Relaxed structures: Sc2Ti2O7

In Sc2Ti2O7, every O atom was replaced by S or Se. Each began in the structure of Sc2Ti2O7, and the atoms and the lattice relaxed within its symmetry.

Sc2Ti2O7 (C2/m), relaxed in LDA+U (VASP):
{"group": "C2/m", "cell": {"a": 6.314, "b": 8.815, "c": 5.18, "beta": 99.72}, "sites": [["O", "2c", 0, 0, 0.5], ["O", "4i", 0.0625, 0.5, 0.2661], ["O", "8j", 0.2288, 0.1761, 0.1989], ["Sc", "4g", 0, 0.3116, 0], ["Ti", "4i", 0.2411, 0.5, 0.6056]]}

Sc2Ti2O7 (C2/m), relaxed in vdW-DF2 (SIESTA):
{"group": "C2/m", "cell": {"a": 6.524, "b": 9.082, "c": 5.276, "beta": 101.0}, "sites": [["O", "2c", 0, 0, 0.5], ["O", "4i", 0.0696, 0.5, 0.2682], ["O", "8j", 0.2284, 0.1722, 0.1992], ["Sc", "4g", 0, 0.3126, 0], ["Ti", "4i", 0.2484, 0.5, 0.6047]]}

Sc2Ti2S7 (C2/m), relaxed in LDA+U (VASP):
{"group": "C2/m", "cell": {"a": 7.401, "b": 10.86, "c": 6.27, "beta": 96.37}, "sites": [["S", "2c", 0, 0, 0.5], ["S", "4i", 0.0819, 0.5, 0.2531], ["S", "8j", 0.2357, 0.1904, 0.2248], ["Sc", "4g", 0, 0.3127, 0], ["Ti", "4i", 0.2226, 0.5, 0.6138]]}

Sc2Ti2S7 (C2/m), relaxed in vdW-DF2 (SIESTA):
{"group": "C2/m", "cell": {"a": 7.689, "b": 11.343, "c": 6.451, "beta": 97.72}, "sites": [["S", "2c", 0, 0, 0.5], ["S", "4i", 0.0797, 0.5, 0.2581], ["S", "8j", 0.233, 0.1832, 0.2179], ["Sc", "4g", 0, 0.3138, 0], ["Ti", "4i", 0.2309, 0.5, 0.6127]]}

Sc2Ti2Se7 (C2/m), relaxed in LDA+U (VASP):
{"group": "C2/m", "cell": {"a": 7.701, "b": 11.405, "c": 6.542, "beta": 96.14}, "sites": [["Sc", "4g", 0, 0.3118, 0], ["Se", "2c", 0, 0, 0.5], ["Se", "4i", 0.0865, 0.5, 0.2487], ["Se", "8j", 0.2388, 0.1948, 0.2333], ["Ti", "4i", 0.2195, 0.5, 0.6161]]}

Sc2Ti2Se7 (C2/m), relaxed in vdW-DF2 (SIESTA):
{"group": "C2/m", "cell": {"a": 8.068, "b": 11.99, "c": 6.801, "beta": 97.57}, "sites": [["Sc", "4g", 0, 0.3132, 0], ["Se", "2c", 0, 0, 0.5], ["Se", "4i", 0.0816, 0.5, 0.2557], ["Se", "8j", 0.234, 0.1857, 0.2219], ["Ti", "4i", 0.2292, 0.5, 0.6137]]}
